Relaxed structures: Zr2N2S

Hydrostatic pressure was applied to Zr2N2S. The atoms and the lattice relaxed at each pressure.

Zr2N2S (P63/mmc), at 1.5 GPa, relaxed in PBEsol (Quantum ESPRESSO):
{"group": "P6_3/mmc", "cell": {"a": 3.584, "c": 12.667}, "sites": [["N", "4f", "1/3", "2/3", 0.0684], ["S", "2b", 0, 0, 0.25], ["Zr", "4f", "1/3", "2/3", 0.603]]}

Zr2N2S (P63/mmc), at 3 GPa, relaxed in PBEsol (Quantum ESPRESSO):
{"group": "P6_3/mmc", "cell": {"a": 3.575, "c": 12.625}, "sites": [["N", "4f", "1/3", "2/3", 0.0685], ["S", "2b", 0, 0, 0.25], ["Zr", "4f", "1/3", "2/3", 0.6032]]}

Zr2N2S (P63/mmc), at 4.5 GPa, relaxed in PBEsol (Quantum ESPRESSO):
{"group": "P6_3/mmc", "cell": {"a": 3.567, "c": 12.583}, "sites": [["N", "4f", "1/3", "2/3", 0.0686], ["S", "2b", 0, 0, 0.25], ["Zr", "4f", "1/3", "2/3", 0.6035]]}
